Relaxed structures from a DFT study of Br on C's site in C (Fd-3m)

They can include metastable forms and reference structures, such as a clean host or a free molecule. Learned potentials proposed many of the starting structures, and made any amorphous part.

A periodic cell (BrC127, charge -2, net moment 1 μB), relaxed in HSE06:
128
Lattice="7.1195 -7.1195 0 7.1195 0 7.1195 0 -7.1195 7.1195" pbc="T T T"
C 4.852 -3.955 1.35
C 3.122 -2.236 1.323
C 1.544 -0.616 1.507
C 6.488 -5.48 1.635
C 7.587 -8.461 2.236
C 3.982 -4.878 2.241
C 2.215 -3.114 2.225
C 5.738 -6.6 2.301
C 6.678 -7.534 3.114
C 8.451 -5.769 3.128
C 3.097 -3.999 3.119
C 1.32 -2.232 3.128
C 4.884 -2.215 3.111
C 3.12 -0.427 3.13
C 4.852 -5.767 3.163
C 6.678 -3.955 3.163
C 7.561 -10.23 4.007
C 5.788 -8.442 4.003
C 9.334 -8.448 4.009
C 3.995 -6.665 4.013
C 7.562 -6.66 4.012
C 2.215 -4.893 4.005
C 5.769 -4.876 4.029
C 3.991 -3.111 4.007
C 6.674 -9.34 4.897
C 4.893 -7.559 4.896
C 8.451 -7.557 4.9
C 3.121 -5.795 4.883
C 6.67 -5.775 4.903
C 10.241 -5.783 4.901
C 1.321 -3.99 4.887
C 4.884 -4.007 4.903
C 8.457 -4.003 4.898
C 6.678 -2.268 4.851
C 3.097 -2.222 4.895
C 4.852 -0.456 4.851
C 7.59 -12.001 5.779
C 5.788 -10.234 5.796
C 9.335 -10.227 5.789
C 11.101 -8.464 5.774
C 4.004 -8.449 5.789
C 7.561 -8.448 5.789
C 2.245 -6.654 5.772
C 5.781 -6.669 5.789
C 9.344 -6.671 5.788
C 3.999 -4.892 5.789
C 7.563 -4.892 5.788
C 5.769 -3.134 5.772
C 6.487 -0.743 6.379
C 1.552 -5.599 6.502
C 6.678 -11.122 6.703
C 4.894 -9.341 6.679
C 8.452 -9.337 6.68
C 3.114 -7.558 6.679
C 6.672 -7.56 6.678
C 10.234 -7.562 6.676
C 4.892 -5.781 6.678
C 8.455 -5.781 6.677
C 12.033 -5.802 6.697
C 3.123 -3.985 6.692
C 6.67 -4.008 6.671
C 10.241 -4.006 6.679
C 4.852 -2.268 6.664
C 8.452 -2.235 6.665
C 12.858 -8.525 7.498
Br 7.18 -13.794 7.57
C 9.365 -11.992 7.551
C 5.74 -11.936 7.636
C 3.995 -10.225 7.574
C 7.562 -10.225 7.577
C 11.115 -10.236 7.561
C 2.245 -8.467 7.581
C 5.781 -8.449 7.569
C 9.344 -8.449 7.567
C 4 -6.67 7.567
C 7.562 -6.671 7.567
C 11.124 -6.671 7.567
C 5.781 -4.893 7.565
C 9.344 -4.893 7.567
C 7.562 -3.117 7.556
C 12.032 -7.541 8.438
C 6.678 -2.22 8.431
C 8.453 -11.107 8.469
C 6.671 -9.334 8.462
C 10.241 -9.336 8.455
C 4.892 -7.56 8.456
C 8.455 -7.56 8.457
C 3.114 -5.782 8.453
C 6.672 -5.782 8.456
C 10.234 -5.78 8.459
C 4.893 -4.001 8.455
C 8.452 -4.005 8.454
C 11.123 -12.012 9.345
C 9.348 -10.223 9.346
C 12.908 -10.228 9.338
C 3.998 -8.449 9.344
C 7.563 -8.45 9.346
C 11.132 -8.443 9.339
C 5.781 -6.673 9.345
C 9.344 -6.671 9.346
C 7.561 -4.893 9.345
C 9.363 -13.805 9.361
C 7.551 -11.929 9.427
C 5.769 -10.208 9.361
C 10.239 -11.119 10.238
C 8.457 -9.339 10.236
C 12.022 -9.335 10.231
C 6.671 -7.566 10.231
C 10.24 -7.559 10.233
C 4.893 -5.783 10.237
C 8.452 -5.784 10.234
C 6.674 -4.002 10.237
C 11.114 -13.796 11.12
C 9.347 -12.011 11.133
C 12.908 -12.02 11.131
C 7.557 -10.231 11.127
C 11.131 -10.231 11.127
C 5.769 -8.466 11.104
C 9.347 -8.45 11.121
C 7.562 -6.681 11.123
C 12.022 -11.126 12.022
C 10.238 -9.342 12.016
C 8.452 -7.573 12.006
C 6.679 -5.808 12.021
C 12.859 -13.862 12.833
C 7.551 -8.532 12.826
C 11.133 -12.019 12.915
C 9.348 -10.239 12.907

A periodic cell (BrC127, charge -3), relaxed in HSE06:
128
Lattice="7.1195 -7.1195 0 7.1195 0 7.1195 0 -7.1195 7.1195" pbc="T T T"
C 4.863 -3.953 1.35
C 3.132 -2.237 1.321
C 1.59 -0.656 1.547
C 6.491 -5.479 1.636
C 7.607 -8.462 2.238
C 3.992 -4.877 2.243
C 2.225 -3.114 2.226
C 5.746 -6.596 2.305
C 6.686 -7.533 3.116
C 8.46 -5.769 3.124
C 3.106 -4 3.119
C 1.325 -2.232 3.129
C 4.894 -2.215 3.112
C 3.129 -0.424 3.132
C 4.862 -5.768 3.166
C 6.688 -3.954 3.164
C 7.568 -10.23 4.008
C 5.798 -8.44 4.004
C 9.344 -8.448 4.01
C 4.007 -6.666 4.012
C 7.57 -6.661 4.011
C 2.224 -4.893 4.007
C 5.779 -4.875 4.031
C 4 -3.111 4.008
C 6.684 -9.341 4.897
C 4.902 -7.559 4.897
C 8.462 -7.557 4.901
C 3.13 -5.799 4.885
C 6.68 -5.776 4.904
C 10.251 -5.782 4.901
C 1.325 -3.99 4.887
C 4.894 -4.007 4.905
C 8.467 -4.003 4.9
C 6.688 -2.267 4.853
C 3.106 -2.222 4.897
C 4.864 -0.454 4.852
C 7.606 -11.999 5.779
C 5.798 -10.233 5.798
C 9.344 -10.227 5.79
C 11.113 -8.464 5.774
C 4.012 -8.447 5.792
C 7.572 -8.449 5.79
C 5.79 -6.669 5.79
C 9.354 -6.672 5.789
C 2.253 -6.648 5.774
C 4.008 -4.893 5.791
C 7.572 -4.892 5.789
C 5.779 -3.134 5.773
C 6.495 -0.74 6.383
C 1.59 -5.567 6.468
C 6.685 -11.121 6.705
C 4.902 -9.342 6.68
C 8.462 -9.337 6.681
C 3.119 -7.561 6.679
C 6.681 -7.56 6.678
C 10.246 -7.561 6.677
C 4.901 -5.782 6.679
C 8.466 -5.781 6.678
C 12.052 -5.804 6.701
C 3.131 -3.985 6.696
C 6.68 -4.007 6.673
C 10.251 -4.004 6.679
C 4.864 -2.268 6.667
C 8.462 -2.229 6.666
C 9.374 -11.994 7.546
C 12.867 -8.528 7.497
Br 7.166 -13.788 7.571
C 5.747 -11.932 7.64
C 4.008 -10.228 7.574
C 7.571 -10.226 7.578
C 11.127 -10.232 7.562
C 2.254 -8.467 7.59
C 5.79 -8.448 7.57
C 9.354 -8.45 7.567
C 4.006 -6.671 7.568
C 7.572 -6.671 7.568
C 11.139 -6.671 7.568
C 5.79 -4.894 7.566
C 9.354 -4.892 7.569
C 7.571 -3.115 7.558
C 12.052 -7.537 8.436
C 6.685 -2.22 8.432
C 8.461 -11.112 8.47
C 6.68 -9.334 8.463
C 10.25 -9.337 8.457
C 4.901 -7.56 8.457
C 8.466 -7.56 8.458
C 3.119 -5.781 8.457
C 6.681 -5.781 8.458
C 10.246 -5.78 8.459
C 4.902 -4 8.456
C 8.462 -4.005 8.455
C 11.131 -12.014 9.344
C 9.356 -10.225 9.346
C 12.917 -10.227 9.338
C 4.008 -8.449 9.345
C 7.572 -8.449 9.347
C 11.139 -8.443 9.34
C 5.79 -6.673 9.346
C 9.354 -6.67 9.347
C 7.571 -4.893 9.347
C 9.373 -13.813 9.361
C 7.559 -11.932 9.425
C 5.779 -10.207 9.364
C 10.248 -11.12 10.238
C 8.467 -9.338 10.236
C 12.03 -9.334 10.232
C 6.68 -7.566 10.232
C 10.251 -7.56 10.235
C 4.902 -5.782 10.239
C 8.462 -5.784 10.235
C 6.684 -4 10.239
C 11.127 -13.795 11.125
C 9.356 -12.013 11.131
C 12.917 -12.021 11.132
C 7.567 -10.23 11.128
C 11.14 -10.231 11.128
C 5.779 -8.466 11.105
C 9.356 -8.448 11.124
C 7.571 -6.681 11.125
C 12.03 -11.126 12.024
C 10.248 -9.342 12.017
C 8.461 -7.572 12.012
C 6.686 -5.808 12.021
C 12.867 -13.864 12.832
C 7.561 -8.528 12.831
C 11.139 -12.018 12.916
C 9.356 -10.236 12.909

A periodic cell (BrC127, charge -1), relaxed in HSE06:
128
Lattice="7.1195 -7.1195 0 7.1195 0 7.1195 0 -7.1195 7.1195" pbc="T T T"
C 3.111 -2.222 1.328
C 4.858 -3.96 1.351
C 1.433 -0.523 1.415
C 6.518 -5.491 1.643
C 7.567 -8.463 2.238
C 3.987 -4.879 2.24
C 2.216 -3.11 2.225
C 5.742 -6.603 2.305
C 6.674 -7.538 3.124
C 8.453 -5.763 3.135
C 3.102 -3.998 3.117
C 1.327 -2.229 3.124
C 4.884 -2.215 3.11
C 3.11 -0.433 3.117
C 4.856 -5.767 3.163
C 6.681 -3.952 3.166
C 7.563 -10.229 4.005
C 5.788 -8.446 4.009
C 9.335 -8.449 4.005
C 3.999 -6.665 4.012
C 7.564 -6.662 4.016
C 2.22 -4.892 4.004
C 5.772 -4.876 4.029
C 3.994 -3.111 4.006
C 6.68 -2.272 4.847
C 6.678 -9.341 4.9
C 4.895 -7.558 4.898
C 8.454 -7.558 4.9
C 3.128 -5.792 4.878
C 6.672 -5.776 4.904
C 10.243 -5.784 4.902
C 1.329 -3.99 4.886
C 4.888 -4.006 4.901
C 8.459 -4.003 4.899
C 3.102 -2.222 4.893
C 4.857 -0.458 4.856
C 7.596 -12.004 5.783
C 5.793 -10.237 5.798
C 9.34 -10.227 5.787
C 4.008 -8.45 5.787
C 11.106 -8.465 5.775
C 7.564 -8.449 5.79
C 2.253 -6.65 5.766
C 5.783 -6.67 5.79
C 9.347 -6.672 5.79
C 4.002 -4.89 5.787
C 7.565 -4.894 5.789
C 5.772 -3.135 5.772
C 6.514 -0.753 6.389
C 1.552 -5.617 6.521
C 6.688 -11.126 6.704
C 4.897 -9.34 6.679
C 8.457 -9.337 6.68
C 3.119 -7.553 6.672
C 6.676 -7.56 6.678
C 10.237 -7.564 6.677
C 4.895 -5.78 6.676
C 8.458 -5.782 6.678
C 12.037 -5.807 6.702
C 3.13 -3.98 6.689
C 6.672 -4.009 6.671
C 10.243 -4.007 6.679
C 4.855 -2.27 6.664
C 8.453 -2.241 6.659
C 9.375 -11.985 7.548
C 12.86 -8.532 7.5
Br 7.207 -13.832 7.602
C 5.758 -11.945 7.636
C 3.991 -10.218 7.572
C 7.569 -10.225 7.578
C 11.118 -10.235 7.561
C 2.233 -8.456 7.557
C 5.784 -8.448 7.568
C 9.347 -8.45 7.567
C 4.003 -6.668 7.564
C 7.565 -6.671 7.568
C 11.127 -6.675 7.571
C 5.783 -4.894 7.566
C 9.347 -4.894 7.568
C 7.563 -3.121 7.558
C 12.026 -7.549 8.444
C 3.12 -5.775 8.449
C 6.674 -2.23 8.434
C 8.46 -11.103 8.471
C 6.674 -9.334 8.461
C 10.243 -9.337 8.456
C 4.893 -7.558 8.454
C 8.459 -7.561 8.457
C 6.675 -5.782 8.456
C 10.237 -5.781 8.46
C 4.895 -4.002 8.454
C 8.454 -4.005 8.454
C 9.352 -13.781 9.35
C 11.128 -12.011 9.347
C 9.352 -10.221 9.348
C 12.907 -10.234 9.342
C 3.995 -8.446 9.341
C 7.565 -8.449 9.345
C 11.133 -8.445 9.341
C 5.784 -6.672 9.345
C 9.347 -6.671 9.346
C 7.564 -4.894 9.346
C 7.559 -11.92 9.435
C 5.772 -10.208 9.36
C 10.242 -11.119 10.239
C 8.461 -9.338 10.235
C 12.023 -9.338 10.233
C 6.674 -7.565 10.231
C 10.243 -7.56 10.234
C 4.897 -5.783 10.237
C 8.457 -5.784 10.234
C 6.677 -4.005 10.238
C 11.11 -13.796 11.114
C 9.352 -12.009 11.137
C 12.913 -12.022 11.134
C 7.561 -10.23 11.126
C 11.135 -10.233 11.129
C 5.772 -8.465 11.104
C 9.351 -8.45 11.12
C 7.568 -6.682 11.123
C 12.028 -11.129 12.025
C 10.242 -9.343 12.015
C 8.459 -7.574 12.003
C 6.688 -5.808 12.024
C 12.876 -13.862 12.841
C 7.558 -8.541 12.816
C 11.142 -12.023 12.918
C 9.352 -10.242 12.905

A periodic cell (BrC127, charge +3), relaxed in DD-RSH-CAM:
128
Lattice="7.1195 -7.1195 0 7.1195 0 7.1195 0 -7.1195 7.1195" pbc="T T T"
C 4.873 -3.981 1.342
C 3.141 -2.25 1.343
C 6.508 -5.625 1.496
C 1.502 -0.617 1.509
C 3.993 -4.892 2.226
C 2.228 -3.127 2.227
C 7.558 -8.497 2.268
C 5.74 -6.678 2.266
C 6.676 -7.563 3.134
C 4.872 -5.776 3.137
C 8.451 -5.788 3.132
C 3.117 -4.005 3.113
C 6.669 -3.981 3.137
C 1.347 -2.249 3.139
C 4.898 -2.224 3.114
C 3.141 -0.454 3.139
C 7.557 -10.234 4.003
C 5.778 -8.458 4.01
C 9.347 -8.457 4.018
C 4.004 -6.678 4.003
C 7.562 -6.675 4.018
C 2.228 -4.891 3.99
C 5.782 -4.892 4.015
C 4.005 -3.114 4.004
C 6.675 -9.342 4.897
C 4.897 -7.563 4.897
C 8.456 -7.565 4.901
C 3.141 -5.774 4.868
C 6.674 -5.784 4.901
C 10.231 -5.785 4.896
C 1.347 -3.978 4.868
C 4.898 -4.004 4.894
C 8.453 -4.006 4.896
C 3.117 -2.224 4.895
C 6.669 -2.247 4.87
C 4.872 -0.453 4.87
C 7.559 -11.97 5.739
C 2.266 -6.673 5.739
C 5.778 -10.229 5.78
C 9.347 -10.221 5.781
C 4.007 -8.457 5.781
C 7.562 -8.452 5.786
C 11.112 -8.456 5.782
C 5.785 -6.675 5.786
C 9.34 -6.673 5.786
C 4.017 -4.891 5.78
C 7.564 -4.897 5.786
C 5.782 -3.125 5.781
C 1.502 -5.612 6.499
C 6.508 -0.604 6.512
C 6.676 -11.105 6.674
C 4.897 -9.341 6.675
C 8.456 -9.337 6.672
C 3.133 -7.561 6.677
C 6.676 -7.563 6.675
C 10.228 -7.565 6.673
C 4.903 -5.783 6.673
C 8.454 -5.785 6.675
C 11.995 -5.785 6.675
C 3.142 -3.979 6.664
C 6.675 -4.011 6.673
C 10.232 -4.006 6.675
C 4.873 -2.247 6.665
C 8.451 -2.241 6.677
Br 7.576 -13.793 7.563
C 5.741 -11.973 7.56
C 9.386 -11.969 7.561
C 4.004 -10.234 7.56
C 7.563 -10.221 7.562
C 11.124 -10.233 7.567
C 2.267 -8.498 7.566
C 5.785 -8.452 7.562
C 9.34 -8.451 7.564
C 12.86 -8.495 7.567
C 4.017 -6.674 7.564
C 7.563 -6.674 7.564
C 11.11 -6.674 7.564
C 5.785 -4.896 7.565
C 9.34 -4.896 7.563
C 7.563 -3.127 7.564
C 8.451 -11.107 8.45
C 3.133 -5.787 8.45
C 6.675 -9.337 8.453
C 10.231 -9.342 8.452
C 4.903 -7.565 8.454
C 8.454 -7.563 8.452
C 11.995 -7.563 8.453
C 6.676 -5.785 8.452
C 10.228 -5.783 8.454
C 4.897 -4.007 8.452
C 8.456 -4.011 8.455
C 6.676 -2.243 8.452
C 11.126 -12.011 9.346
C 5.782 -10.223 9.346
C 9.344 -10.229 9.346
C 12.898 -10.239 9.347
C 4.017 -8.457 9.347
C 7.564 -8.452 9.341
C 11.116 -8.458 9.347
C 5.785 -6.673 9.341
C 9.34 -6.675 9.341
C 7.562 -4.896 9.341
C 9.386 -13.794 9.388
C 7.561 -11.972 9.386
C 10.233 -11.124 10.233
C 8.453 -9.342 10.231
C 12.012 -9.345 10.234
C 6.675 -7.564 10.226
C 10.231 -7.563 10.231
C 4.897 -5.785 10.23
C 8.456 -5.783 10.226
C 6.675 -4.007 10.231
C 11.123 -13.789 11.124
C 9.344 -12.011 11.128
C 12.897 -12.01 11.117
C 7.565 -10.234 11.123
C 11.12 -10.234 11.123
C 5.782 -8.456 11.112
C 9.345 -8.457 11.118
C 7.562 -6.673 11.11
C 12.012 -11.123 12.012
C 10.233 -9.344 12.013
C 8.451 -7.56 11.995
C 6.676 -5.785 11.993
C 12.86 -13.789 12.862
C 11.116 -12.01 12.899
C 9.344 -10.238 12.901
C 7.561 -8.495 12.861

A periodic cell (BrC127, charge +2, net moment 1 μB), relaxed in DD-RSH-CAM:
128
Lattice="7.1195 -7.1195 0 7.1195 0 7.1195 0 -7.1195 7.1195" pbc="T T T"
C 4.862 -3.968 1.344
C 3.135 -2.246 1.342
C 1.518 -0.605 1.494
C 6.499 -5.52 1.556
C 3.987 -4.885 2.232
C 2.223 -3.125 2.231
C 7.573 -8.492 2.267
C 5.747 -6.637 2.272
C 6.681 -7.548 3.128
C 4.864 -5.769 3.149
C 8.452 -5.775 3.136
C 3.11 -4.003 3.12
C 1.341 -2.248 3.143
C 4.891 -2.219 3.116
C 3.134 -0.447 3.141
C 6.671 -3.962 3.156
C 7.556 -10.235 4.011
C 9.342 -8.455 4.02
C 5.782 -8.447 4.006
C 3.994 -6.67 4.013
C 7.564 -6.666 4.019
C 2.219 -4.891 4.001
C 5.777 -4.883 4.024
C 3.998 -3.112 4.008
C 6.674 -9.336 4.898
C 4.895 -7.557 4.898
C 8.454 -7.56 4.904
C 3.121 -5.778 4.886
C 6.672 -5.778 4.905
C 10.235 -5.782 4.9
C 1.334 -3.987 4.883
C 4.888 -4.004 4.9
C 8.454 -4.003 4.898
C 6.671 -2.258 4.86
C 3.11 -2.224 4.899
C 4.865 -0.449 4.866
C 7.549 -11.982 5.759
C 5.778 -10.223 5.784
C 9.338 -10.225 5.787
C 4.005 -8.451 5.783
C 11.108 -8.456 5.782
C 7.561 -8.447 5.789
C 2.24 -6.678 5.76
C 5.782 -6.67 5.789
C 9.342 -6.67 5.789
C 4.003 -4.892 5.788
C 7.563 -4.894 5.789
C 5.777 -3.128 5.78
C 6.516 -0.651 6.432
C 1.44 -5.662 6.556
C 6.67 -11.1 6.683
C 4.894 -9.336 6.677
C 8.453 -9.334 6.677
C 3.126 -7.561 6.68
C 6.674 -7.558 6.677
C 10.23 -7.56 6.676
C 4.896 -5.781 6.677
C 8.454 -5.782 6.678
C 12.011 -5.785 6.682
C 3.121 -3.99 6.675
C 6.672 -4.009 6.674
C 10.235 -4.005 6.678
C 4.865 -2.253 6.665
C 8.454 -2.243 6.67
C 12.866 -8.497 7.536
Br 7.472 -13.854 7.624
C 5.742 -11.951 7.583
C 9.359 -11.984 7.573
C 3.999 -10.227 7.566
C 7.56 -10.216 7.569
C 11.114 -10.237 7.566
C 2.268 -8.495 7.569
C 5.782 -8.447 7.565
C 9.341 -8.447 7.566
C 4.009 -6.671 7.567
C 7.562 -6.67 7.566
C 11.118 -6.668 7.564
C 5.782 -4.894 7.566
C 9.341 -4.894 7.565
C 7.564 -3.124 7.562
C 12.016 -7.546 8.442
C 6.681 -2.234 8.444
C 8.449 -11.097 8.463
C 6.671 -9.331 8.458
C 10.236 -9.335 8.453
C 4.897 -7.561 8.456
C 8.454 -7.558 8.454
C 3.125 -5.784 8.456
C 6.674 -5.782 8.454
C 10.23 -5.779 8.456
C 4.894 -4.003 8.453
C 8.454 -4.009 8.455
C 11.124 -12.007 9.347
C 9.348 -10.22 9.348
C 12.901 -10.231 9.344
C 4.01 -8.453 9.349
C 7.563 -8.447 9.342
C 11.129 -8.446 9.342
C 5.782 -6.67 9.342
C 9.341 -6.67 9.343
C 7.561 -4.893 9.343
C 9.384 -13.793 9.387
C 7.557 -11.937 9.409
C 5.777 -10.213 9.353
C 10.236 -11.118 10.235
C 8.454 -9.337 10.233
C 12.018 -9.337 10.232
C 6.672 -7.562 10.227
C 10.236 -7.557 10.23
C 4.894 -5.782 10.232
C 8.453 -5.781 10.229
C 6.674 -4.002 10.232
C 11.119 -13.789 11.124
C 9.348 -12.006 11.132
C 12.898 -12.008 11.119
C 7.563 -10.229 11.127
C 11.124 -10.228 11.123
C 5.778 -8.457 11.11
C 9.348 -8.453 11.116
C 7.561 -6.673 11.111
C 12.015 -11.118 12.014
C 10.236 -9.34 12.013
C 8.45 -7.567 11.992
C 6.671 -5.786 11.996
C 7.559 -8.514 12.833
C 12.865 -13.805 12.85
C 11.126 -12.009 12.905
C 9.349 -10.239 12.901

A periodic cell (BrC127, charge +1), relaxed in DD-RSH-CAM:
128
Lattice="7.1195 -7.1195 0 7.1195 0 7.1195 0 -7.1195 7.1195" pbc="T T T"
Br 7.386 -6.825 0.604
C 4.859 -3.966 1.338
C 3.142 -2.252 1.338
C 6.508 -5.493 1.529
C 1.579 -0.611 1.502
C 3.986 -4.882 2.234
C 2.227 -3.126 2.233
C 7.604 -8.493 2.269
C 5.743 -6.616 2.271
C 6.69 -7.541 3.118
C 8.455 -5.774 3.13
C 3.108 -4.005 3.123
C 1.347 -2.253 3.148
C 4.892 -2.219 3.115
C 3.142 -0.443 3.147
C 4.861 -5.764 3.152
C 6.673 -3.962 3.154
C 7.561 -10.24 4.016
C 9.347 -8.457 4.022
C 5.787 -8.442 4
C 3.99 -6.668 4.017
C 7.567 -6.663 4.015
C 2.215 -4.895 4.009
C 5.774 -4.881 4.024
C 3.998 -3.113 4.01
C 6.676 -9.334 4.895
C 4.897 -7.556 4.895
C 8.456 -7.559 4.902
C 3.11 -5.785 4.897
C 6.673 -5.776 4.902
C 10.235 -5.779 4.897
C 1.327 -3.999 4.896
C 4.886 -4.006 4.902
C 8.455 -4.001 4.896
C 6.673 -2.258 4.859
C 3.108 -2.227 4.901
C 4.861 -0.443 4.864
C 7.546 -12.002 5.778
C 5.781 -10.22 5.782
C 9.335 -10.232 5.791
C 11.106 -8.457 5.779
C 4.008 -8.449 5.781
C 7.562 -8.446 5.787
C 2.223 -6.682 5.779
C 5.784 -6.669 5.787
C 9.342 -6.668 5.787
C 3.996 -4.896 5.792
C 7.564 -4.891 5.786
C 5.774 -3.128 5.777
C 6.515 -0.631 6.396
C 1.396 -5.708 6.604
C 6.667 -11.099 6.681
C 4.895 -9.336 6.675
C 8.452 -9.335 6.677
C 3.128 -7.564 6.68
C 6.674 -7.558 6.676
C 10.23 -7.559 6.673
C 4.896 -5.781 6.677
C 8.454 -5.78 6.676
C 12.01 -5.781 6.677
C 3.11 -4.001 6.681
C 6.673 -4.006 6.672
C 10.236 -4.002 6.675
C 4.861 -2.257 6.661
C 8.457 -2.236 6.669
C 12.863 -8.496 7.513
C 9.343 -12.002 7.578
C 5.739 -11.938 7.583
C 4 -10.228 7.567
C 7.56 -10.217 7.568
C 11.11 -10.241 7.564
C 2.284 -8.496 7.575
C 5.783 -8.446 7.565
C 9.342 -8.446 7.565
C 4.01 -6.671 7.567
C 7.563 -6.669 7.564
C 11.117 -6.665 7.561
C 5.784 -4.892 7.564
C 9.342 -4.891 7.564
C 7.567 -3.12 7.559
C 12.019 -7.54 8.436
C 6.69 -2.224 8.437
C 8.449 -11.098 8.463
C 6.671 -9.331 8.458
C 10.237 -9.334 8.452
C 4.898 -7.561 8.457
C 8.454 -7.558 8.454
C 3.128 -5.784 8.46
C 6.674 -5.78 8.454
C 10.23 -5.777 8.455
C 4.896 -4 8.452
C 8.456 -4.006 8.455
C 11.127 -12.005 9.345
C 9.348 -10.219 9.346
C 12.907 -10.224 9.338
C 7.562 -8.447 9.342
C 11.132 -8.441 9.337
C 5.783 -6.669 9.342
C 9.342 -6.669 9.342
C 7.562 -4.891 9.342
C 9.402 -13.799 9.389
C 7.552 -11.929 9.4
C 5.775 -10.213 9.353
C 4.014 -8.455 9.351
C 10.237 -11.115 10.233
C 8.455 -9.336 10.232
C 12.022 -9.331 10.227
C 6.671 -7.562 10.228
C 10.237 -7.556 10.23
C 4.895 -5.78 10.232
C 8.452 -5.781 10.231
C 6.676 -3.999 10.23
C 11.12 -13.79 11.124
C 9.347 -12.005 11.129
C 12.9 -12.005 11.117
C 7.56 -10.229 11.126
C 11.127 -10.224 11.12
C 5.776 -8.457 11.109
C 9.348 -8.45 11.115
C 7.56 -6.672 11.113
C 12.016 -11.116 12.011
C 10.238 -9.338 12.01
C 8.449 -7.567 11.994
C 6.668 -5.785 11.996
C 12.86 -13.806 12.836
C 7.554 -8.505 12.826
C 11.125 -12.007 12.902
C 9.348 -10.234 12.9

A periodic cell (BrC127, net moment 1 μB), relaxed in DD-RSH-CAM:
128
Lattice="7.1195 -7.1195 0 7.1195 0 7.1195 0 -7.1195 7.1195" pbc="T T T"
C 3.108 -2.221 1.331
C 4.866 -3.962 1.353
C 1.402 -0.526 1.421
C 6.535 -5.497 1.644
C 7.557 -8.472 2.249
C 3.99 -4.881 2.239
C 2.213 -3.112 2.225
C 5.747 -6.608 2.305
C 6.673 -7.542 3.135
C 8.454 -5.762 3.143
C 3.104 -3.997 3.116
C 1.323 -2.231 3.127
C 4.884 -2.215 3.11
C 3.108 -0.436 3.117
C 4.861 -5.767 3.162
C 6.681 -3.948 3.17
C 7.558 -10.228 4.004
C 5.784 -8.447 4.013
C 9.333 -8.449 4.007
C 3.996 -6.665 4.015
C 7.564 -6.662 4.021
C 2.218 -4.889 3.999
C 5.776 -4.876 4.031
C 3.994 -3.11 4.006
C 6.68 -2.275 4.843
C 6.676 -9.338 4.903
C 4.893 -7.558 4.901
C 8.454 -7.557 4.904
C 3.124 -5.786 4.88
C 6.672 -5.776 4.908
C 10.246 -5.785 4.906
C 1.326 -3.981 4.877
C 4.887 -4.006 4.901
C 8.461 -4.005 4.901
C 3.104 -2.22 4.893
C 4.866 -0.459 4.858
C 7.581 -11.99 5.767
C 5.789 -10.233 5.796
C 9.338 -10.223 5.785
C 4.004 -8.451 5.788
C 11.109 -8.463 5.777
C 7.564 -8.447 5.792
C 2.243 -6.66 5.76
C 5.782 -6.67 5.792
C 9.349 -6.672 5.792
C 4.001 -4.891 5.787
C 7.565 -4.895 5.79
C 5.775 -3.135 5.772
C 6.533 -0.751 6.393
C 1.513 -5.619 6.518
C 6.686 -11.116 6.7
C 4.895 -9.339 6.681
C 8.457 -9.334 6.68
C 3.113 -7.555 6.674
C 6.674 -7.559 6.68
C 10.241 -7.563 6.677
C 4.892 -5.781 6.677
C 8.459 -5.783 6.679
C 12.049 -5.808 6.703
C 3.125 -3.984 6.682
C 6.672 -4.012 6.672
C 10.246 -4.01 6.681
C 4.86 -2.268 6.664
C 8.454 -2.247 6.658
C 12.865 -8.53 7.504
Br 7.256 -13.813 7.586
C 9.364 -11.982 7.557
C 5.764 -11.95 7.632
C 3.992 -10.219 7.572
C 7.568 -10.219 7.576
C 11.116 -10.239 7.561
C 2.223 -8.461 7.556
C 5.782 -8.447 7.569
C 9.348 -8.447 7.567
C 3.999 -6.669 7.565
C 7.566 -6.672 7.568
C 11.134 -6.675 7.57
C 5.781 -4.896 7.566
C 9.349 -4.896 7.568
C 7.563 -3.126 7.558
C 12.037 -7.546 8.441
C 6.673 -2.239 8.438
C 8.457 -11.098 8.471
C 6.674 -9.332 8.461
C 10.245 -9.335 8.455
C 4.89 -7.558 8.454
C 8.459 -7.56 8.456
C 3.113 -5.778 8.451
C 6.674 -5.784 8.454
C 10.241 -5.781 8.459
C 4.893 -4.005 8.454
C 8.454 -4.008 8.453
C 11.124 -12.011 9.347
C 9.354 -10.219 9.349
C 12.903 -10.237 9.343
C 3.993 -8.446 9.341
C 7.566 -8.448 9.344
C 11.14 -8.443 9.339
C 5.782 -6.673 9.343
C 9.348 -6.671 9.343
C 7.564 -4.896 9.343
C 9.342 -13.779 9.356
C 7.565 -11.912 9.445
C 5.776 -10.207 9.362
C 10.242 -11.119 10.24
C 8.46 -9.338 10.234
C 12.023 -9.338 10.234
C 6.673 -7.565 10.228
C 10.245 -7.559 10.231
C 4.895 -5.785 10.235
C 8.457 -5.785 10.23
C 6.676 -4.007 10.235
C 11.111 -13.796 11.115
C 9.355 -12.009 11.141
C 12.908 -12.02 11.129
C 7.565 -10.231 11.127
C 11.134 -10.233 11.129
C 5.776 -8.466 11.103
C 9.354 -8.453 11.116
C 7.567 -6.68 11.116
C 12.027 -11.128 12.024
C 10.242 -9.344 12.014
C 8.456 -7.575 11.995
C 6.686 -5.804 12.013
C 12.884 -13.856 12.846
C 7.565 -8.55 12.807
C 11.148 -12.024 12.92
C 9.356 -10.245 12.905
